Relaxed structures: Mg2InBi

In Mg2InBi, one In atom in 8 was replaced by Cd or Hg. All runs used one cell of 32 atoms, in which the atoms and the lattice relaxed.

Mg2InBi (Pmmn), relaxed in PBEsol (doubtful: the cells may differ in a second way, such as a distortion that only some of them made, so their differences needn't come from the stated change):
{"group": "Pmmn", "origin": 2, "cell": {"a": 5.256, "b": 7.186, "c": 5.254}, "sites": [["Bi", "2b", 0.25, 0.75, 0.7424], ["In", "2a", 0.25, 0.25, 0.7439], ["Mg", "4e", 0.25, 0, 0.2421]]}

Cd substituting for In in Mg2InBi (Pmmn), 1 in 8, relaxed in r2SCAN (doubtful: the cells may differ in a second way, such as a distortion that only some of them made, so their differences needn't come from the stated change):
{"group": "Imm2", "cell": {"a": 10.669, "b": 14.249, "c": 10.557}, "sites": [["Bi", "4c", 0.2393, 0, 0.8527], ["Bi", "4c", 0.2436, 0.5, 0.8536], ["Bi", "4d", 0, 0.2499, 0.1529], ["Bi", "4d", 0, 0.2522, 0.6382], ["Cd", "2a", 0, 0, 0.6388], ["In", "2a", 0, 0, 0.1391], ["In", "2b", 0, 0.5, 0.1394], ["In", "2b", 0, 0.5, 0.6421], ["In", "8e", 0.2488, 0.2492, 0.3602], ["Mg", "4d", 0, 0.1178, 0.3982], ["Mg", "4d", 0, 0.1287, 0.8948], ["Mg", "4d", 0, 0.3728, 0.8979], ["Mg", "4d", 0, 0.3821, 0.3933], ["Mg", "8e", 0.2478, 0.126, 0.6055], ["Mg", "8e", 0.2484, 0.1263, 0.1036]]}

Cd substituting for In in Mg2InBi (Pmmn), 1 in 8, relaxed in PBEsol (doubtful: the cells may differ in a second way, such as a distortion that only some of them made, so their differences needn't come from the stated change):
{"group": "Imm2", "cell": {"a": 10.483, "b": 14.404, "c": 10.475}, "sites": [["Bi", "4c", 0.2449, 0.5, 0.8602], ["Bi", "4c", 0.2449, 0, 0.8613], ["Bi", "4d", 0, 0.25, 0.1433], ["Bi", "4d", 0, 0.2513, 0.6335], ["Cd", "2a", 0, 0, 0.6362], ["In", "2a", 0, 0, 0.1325], ["In", "2b", 0, 0.5, 0.1322], ["In", "2b", 0, 0.5, 0.6376], ["In", "8e", 0.2473, 0.2492, 0.3656], ["Mg", "4d", 0, 0.119, 0.3919], ["Mg", "4d", 0, 0.1277, 0.8854], ["Mg", "4d", 0, 0.3714, 0.8898], ["Mg", "4d", 0, 0.3792, 0.3871], ["Mg", "8e", 0.247, 0.124, 0.6126], ["Mg", "8e", 0.2487, 0.1258, 0.1109]]}

Cd substituting for In in Mg2InBi (Pmmn), 1 in 8, relaxed in HSE06 (doubtful: the cells may differ in a second way, such as a distortion that only some of them made, so their differences needn't come from the stated change):
{"group": "Imm2", "cell": {"a": 10.698, "b": 14.389, "c": 10.562}, "sites": [["Bi", "4c", 0.2401, 0, 0.8544], ["Bi", "4c", 0.242, 0.5, 0.8524], ["Bi", "4d", 0, 0.25, 0.1527], ["Bi", "4d", 0, 0.2523, 0.6373], ["Cd", "2a", 0, 0, 0.6404], ["In", "2a", 0, 0, 0.1394], ["In", "2b", 0, 0.5, 0.1398], ["In", "2b", 0, 0.5, 0.6443], ["In", "8e", 0.2479, 0.2489, 0.3594], ["Mg", "4d", 0, 0.117, 0.3974], ["Mg", "4d", 0, 0.1285, 0.8934], ["Mg", "4d", 0, 0.3722, 0.8979], ["Mg", "4d", 0, 0.3822, 0.3928], ["Mg", "8e", 0.2477, 0.1257, 0.6064], ["Mg", "8e", 0.2481, 0.1272, 0.104]]}

Hg substituting for In in Mg2InBi (Pmmn), 1 in 8, relaxed in r2SCAN (doubtful: the cells may differ in a second way, such as a distortion that only some of them made, so their differences needn't come from the stated change):
{"group": "Imm2", "cell": {"a": 10.638, "b": 14.273, "c": 10.548}, "sites": [["Bi", "4c", 0.2471, 0.5, 0.859], ["Bi", "4c", 0.2493, 0, 0.8622], ["Bi", "4d", 0, 0.25, 0.1415], ["Bi", "4d", 0, 0.2568, 0.6381], ["Hg", "2a", 0, 0, 0.6272], ["In", "2a", 0, 0, 0.1333], ["In", "2b", 0, 0.5, 0.1365], ["In", "2b", 0, 0.5, 0.6386], ["In", "8e", 0.2495, 0.249, 0.365], ["Mg", "4d", 0, 0.1223, 0.3935], ["Mg", "4d", 0, 0.1237, 0.8813], ["Mg", "4d", 0, 0.3751, 0.894], ["Mg", "4d", 0, 0.3774, 0.3881], ["Mg", "8e", 0.2433, 0.1244, 0.6124], ["Mg", "8e", 0.2468, 0.1259, 0.1098]]}

Hg substituting for In in Mg2InBi (Pmmn), 1 in 8, relaxed in PBEsol (doubtful: the cells may differ in a second way, such as a distortion that only some of them made, so their differences needn't come from the stated change):
{"group": "Imm2", "cell": {"a": 10.492, "b": 14.397, "c": 10.462}, "sites": [["Bi", "4c", 0.2458, 0.5, 0.8639], ["Bi", "4c", 0.2483, 0.5, 0.3689], ["Bi", "4d", 0, 0.2498, 0.1352], ["Bi", "4d", 0, 0.2543, 0.6327], ["Hg", "2a", 0, 0, 0.6281], ["In", "2a", 0, 0, 0.1301], ["In", "2b", 0, 0.5, 0.1313], ["In", "2b", 0, 0.5, 0.6328], ["In", "8e", 0.2493, 0.2493, 0.3688], ["Mg", "4d", 0, 0.1212, 0.3888], ["Mg", "4d", 0, 0.1227, 0.8759], ["Mg", "4d", 0, 0.3735, 0.8872], ["Mg", "4d", 0, 0.3752, 0.3819], ["Mg", "8e", 0.2435, 0.1226, 0.6176], ["Mg", "8e", 0.2474, 0.1261, 0.1157]]}

Hg substituting for In in Mg2InBi (Pmmn), 1 in 8, relaxed in HSE06 (doubtful: the cells may differ in a second way, such as a distortion that only some of them made, so their differences needn't come from the stated change):
{"group": "Imm2", "cell": {"a": 10.643, "b": 14.455, "c": 10.554}, "sites": [["Bi", "4c", 0.246, 0.5, 0.8584], ["Bi", "4c", 0.2492, 0.5, 0.3634], ["Bi", "4d", 0, 0.2499, 0.1417], ["Bi", "4d", 0, 0.2555, 0.6376], ["Hg", "2a", 0, 0, 0.6286], ["In", "2a", 0, 0, 0.1332], ["In", "2b", 0, 0.5, 0.1362], ["In", "2b", 0, 0.5, 0.6395], ["In", "8e", 0.2492, 0.2488, 0.3645], ["Mg", "4d", 0, 0.1212, 0.3926], ["Mg", "4d", 0, 0.1231, 0.8809], ["Mg", "4d", 0, 0.3742, 0.8938], ["Mg", "4d", 0, 0.3769, 0.3878], ["Mg", "8e", 0.2439, 0.1239, 0.6129], ["Mg", "8e", 0.2468, 0.1267, 0.11]]}

Hg substituting for In in Mg2InBi (Pmmn), 1 in 8, relaxed in HSEsol (doubtful: the cells may differ in a second way, such as a distortion that only some of them made, so their differences needn't come from the stated change):
{"group": "Imm2", "cell": {"a": 10.551, "b": 14.281, "c": 10.467}, "sites": [["Bi", "4c", 0.2458, 0.5, 0.8568], ["Bi", "4c", 0.2496, 0, 0.8618], ["Bi", "4d", 0, 0.2498, 0.1441], ["Bi", "4d", 0, 0.2557, 0.6386], ["Hg", "2a", 0, 0, 0.6297], ["In", "2a", 0, 0, 0.1345], ["In", "2b", 0, 0.5, 0.1374], ["In", "2b", 0, 0.5, 0.6404], ["In", "8e", 0.2492, 0.2487, 0.3634], ["Mg", "4d", 0, 0.1209, 0.3942], ["Mg", "4d", 0, 0.1234, 0.8818], ["Mg", "4d", 0, 0.3741, 0.8952], ["Mg", "4d", 0, 0.3775, 0.3891], ["Mg", "8e", 0.2437, 0.1239, 0.6117], ["Mg", "8e", 0.2469, 0.1267, 0.1086]]}
